Crystal record: InGaSc5Sb7 (R3m)

InGaSc5Sb7 was built from InGaAl5P7 (R3m; itself made from AlP by substitution) by replacing P by Sb, then replacing Al by Sc.

How was it computed?
The geometry is from r2SCAN (our DFT code, 500 eV cutoff) under symmetry constraints. Single-point runs followed with the hybrid HSE06 (our DFT code).

Computing times, on virtual CPUs of a shared AMD EPYC server
Method | k-points | One run
r2SCAN (our DFT code) | 8×8×8 | 6.1 min on 2 CPUs
r2SCAN (VASP) | 8×8×8 | not given
r2SCAN (our DFT code, second run) | 8×8×8 | 2.9 min on 2 CPUs
HSE06 (our DFT code) | 4×4×4 | 1.7 min on 8 CPUs
HSE06 (VASP) | 4×4×4 | not given
One run is the wall time to compute the 14-atom cell from scratch, at fixed geometry with those k-points, plus any analysis of its bands, orbitals and charges, which differs between methods.

A machine-learned potential finds that this structure, once disturbed, distorts and gains at least 239 meV per atom. Spin-orbit coupling is left out of the properties listed below, though the crystal holds Sb.

Where are the atoms?
The crystal is trigonal (R3m). Its primitive cell in POSCAR format:
InGaSc5Sb7
1.0
-2.2897 3.9659 0
-2.2897 -3.9659 0
2.2897 -1.322 26.8005
Sc Sb Ga In
5 7 1 1
Direct
0.002 0.001 0.003
0.1428 0.5714 0.7141
0.7133 0.8566 0.5699
0.2832 0.1416 0.4248
0.4314 0.7157 0.1471
0.6434 0.3217 0.9651
0.2142 0.6071 0.8213
0.7844 0.8922 0.6765
0.3544 0.1772 0.5316
0.9242 0.4621 0.3863
0.5033 0.7517 0.255
0.0731 0.0366 0.1097
0.8575 0.4288 0.2863
0.5728 0.2864 0.8592

What does the calculation predict?
Property | Method and value
Band gap (eV) | r2SCAN gives 0.51, HSE06 gives 0.80
Formation energy (eV/atom) | r2SCAN gives −0.502
Volume per atom (Å³) | r2SCAN gives 34.77
Harmonic-mean electron mass (m_e) | r2SCAN gives 0.089

In r2SCAN the gap is direct; the valence edge is mainly Sb p. PBEsol in our DFT code disagrees on the formation energy, giving −0.278 eV/atom. The machine-learned potential PET-OMat-S disagrees on the formation energy, giving −0.323 eV/atom. The hybrid DD-RSH-CAM in our DFT code has no result, as it needs a permittivity, and no sound one was reached. G0W0@r2SCAN in the program VASP has no result, as it failed a test of convergence.

What is known of its stability?
At 0 K, the machine-learned potential PET-OMat-S finds a vibration that is very soft or unstable.